Relaxed structures: Pd5InSe

In Pd5InSe, one Se atom in 4 was replaced by S, Br or Te. All runs used one cell of 28 atoms, in which the atoms and the lattice relaxed.

S substituting for Se in Pd5InSe (P4/mmm), 1 in 4, relaxed in r2SCAN:
{"group": "I4/mmm", "cell": {"a": 8.076, "c": 14.045}, "sites": [["In", "8f", 0.25, 0.25, 0.25], ["Pd", "4d", 0, 0.5, 0.25], ["Pd", "4e", 0, 0, 0.2497], ["Pd", "16n", 0, 0.2461, 0.1074], ["Pd", "16n", 0, 0.2509, 0.3896], ["S", "2a", 0, 0, 0], ["Se", "2b", 0, 0, 0.5], ["Se", "4c", 0, 0.5, 0]]}

S substituting for Se in Pd5InSe (P4/mmm), 1 in 4, relaxed in PBEsol:
{"group": "I4/mmm", "cell": {"a": 7.996, "c": 13.951}, "sites": [["In", "8f", 0.25, 0.25, 0.25], ["Pd", "4d", 0, 0.5, 0.25], ["Pd", "4e", 0, 0, 0.2497], ["Pd", "16n", 0, 0.2457, 0.1056], ["Pd", "16n", 0, 0.2509, 0.3911], ["S", "2a", 0, 0, 0], ["Se", "2b", 0, 0, 0.5], ["Se", "4c", 0, 0.5, 0]]}

Br substituting for Se in Pd5InSe (P4/mmm), 1 in 4, relaxed in r2SCAN:
{"group": "I4/mmm", "cell": {"a": 8.096, "c": 14.34}, "sites": [["Br", "2a", 0, 0, 0], ["In", "8f", 0.25, 0.25, 0.25], ["Pd", "4d", 0, 0.5, 0.25], ["Pd", "4e", 0, 0, 0.2521], ["Pd", "16n", 0, 0.2492, 0.3901], ["Pd", "16n", 0, 0.2547, 0.1171], ["Se", "2b", 0, 0, 0.5], ["Se", "4c", 0, 0.5, 0]]}

Br substituting for Se in Pd5InSe (P4/mmm), 1 in 4, relaxed in PBEsol:
{"group": "I4/mmm", "cell": {"a": 8.022, "c": 14.177}, "sites": [["Br", "2a", 0, 0, 0], ["In", "8f", 0.25, 0.25, 0.25], ["Pd", "4d", 0, 0.5, 0.25], ["Pd", "4e", 0, 0, 0.2511], ["Pd", "16n", 0, 0.2489, 0.3914], ["Pd", "16n", 0, 0.2545, 0.1143], ["Se", "2b", 0, 0, 0.5], ["Se", "4c", 0, 0.5, 0]]}

Te substituting for Se in Pd5InSe (P4/mmm), 1 in 4, relaxed in r2SCAN:
{"group": "I4/mmm", "cell": {"a": 8.125, "c": 14.256}, "sites": [["In", "8f", 0.25, 0.25, 0.25], ["Pd", "4d", 0, 0.5, 0.25], ["Pd", "4e", 0, 0, 0.2502], ["Pd", "16n", 0, 0.249, 0.3889], ["Pd", "16n", 0, 0.2542, 0.1137], ["Se", "2b", 0, 0, 0.5], ["Se", "4c", 0, 0.5, 0], ["Te", "2a", 0, 0, 0]]}

Te substituting for Se in Pd5InSe (P4/mmm), 1 in 4, relaxed in PBEsol:
{"group": "I4/mmm", "cell": {"a": 8.041, "c": 14.182}, "sites": [["In", "8f", 0.25, 0.25, 0.25], ["Pd", "4d", 0, 0.5, 0.25], ["Pd", "4e", 0, 0, 0.2506], ["Pd", "16n", 0, 0.2491, 0.3905], ["Pd", "16n", 0, 0.2545, 0.1128], ["Se", "2b", 0, 0, 0.5], ["Se", "4c", 0, 0.5, 0], ["Te", "2a", 0, 0, 0]]}
